Crystal record: In2PbP2 (Cmcm)

In2PbP2 was modelled from Au2PbP2 (Cmcm) by replacing Au by In.

VASP relaxed the cell in PBEsol, with PBE PAW potentials (P, In_d, Pb_d), a 450 eV cutoff, Gaussian smearing of 0.1 eV. A copy was also relaxed with the machine-learned potential PET-OMAD-S.

Computing times, on virtual CPUs of a shared server
Method | k-points | One run
PBEsol (VASP) | 10×10×3 | 2.9 min on 4 CPUs
PET-OMAD-S | n/a | under 1 s on 1 CPU
One run is the wall time to compute the 10-atom cell from scratch, at fixed geometry with those k-points, plus any analysis of its bands, orbitals and charges, which differs between methods.

An atom moved by 1.1 Å as the cell relaxed, so its bonds may not be those that it was built with. The density of states is a broadened average over interpolated bands, and can be 20% or more from the value at the Fermi level itself. In a related crystal, the density of states at E_F still moved on a denser k-mesh. The formation energy's elemental references include orthorhombic P.

Orthorhombic, Cmcm (No. 63), with a = 3.251 Å, b = 13.385 Å, c = 11.189 Å
P 8f (0, 0.2098, 0.5458)
In 4a (0, 0, 0), 4c (0, 0.6925, 1/4)
Pb 4c (0, 0.4707, 1/4)

Property | Method and value
Formation energy (eV/atom) | PBEsol gives 0.015, PET-OMAD-S gives 0.019
Volume per atom (Å³) | PBEsol gives 24.35, PET-OMAD-S gives 23.97
Bulk modulus (GPa) | PET-OMAD-S gives 44
Density of states at E_F (states/eV per atom) | PBEsol gives 0.30

It has no band gap in PBEsol, and the states at the Fermi level are mainly In p, Pb p and P p. Local-orbital PBE in the program SIESTA disagrees on the volume per atom, giving 26.30 Å³.

At 0 K, PET-OMAD-S finds a vibration that is very soft or unstable.